AuCdGe8 (Cmmm)

This crystal was modelled from AuCdSn8 (C2; itself made from AuSn4 by substitution) by replacing Sn by Ge.

We optimised the atoms and lattice with plane-wave PBEsol in VASP, keeping the symmetry. For comparison we relaxed it with the machine-learned potential PET-OMat-S.

Computing times, on virtual CPUs of a shared server
Method | k-points | One run
PBEsol (VASP) | 5×5×5 | 3.6 min on 2 CPUs
PET-OMat-S | n/a | under 1 s on 1 CPU
One run is the wall time to compute the 10-atom cell from scratch, at fixed geometry with those k-points, plus any analysis of its bands, orbitals and charges, which differs between methods.

An atom moved by 1.0 Å as the cell relaxed, so its bonds may not be those that it was built with. The cell's proportions changed by 33% as it relaxed. The density of states is a broadened average over interpolated bands, and can be 20% or more from the value at the Fermi level itself. In a related crystal, the density of states at E_F still moved on a denser k-mesh.

Formation energy (eV/atom): PBEsol gives 0.166, PET-OMat-S gives 0.165
Volume per atom (Å³): PBEsol gives 20.46, PET-OMat-S gives 21.69
Bulk modulus (GPa): PET-OMat-S gives 57
Density of states at E_F (states/eV per atom): PBEsol gives 0.36

It has no band gap in PBEsol, and the states at the Fermi level are mainly Ge p.

At 0 K, PET-OMat-S finds no imaginary vibration in a supercell of 80 atoms. In PBEsol it is unstable against its elements.

{"space_group": "Cmmm (No. 65)", "abc_angstrom": [5.305, 12.555, 6.144], "angles": [90, 90, 90], "sites": [["Cd", "2c", 0, 0.5, 0.5], ["Ge", "8n", 0, 0.3328, 0.2039], ["Ge", "8n", 0, 0.1362, 0.2975], ["Au", "2a", 0, 0, 0]]}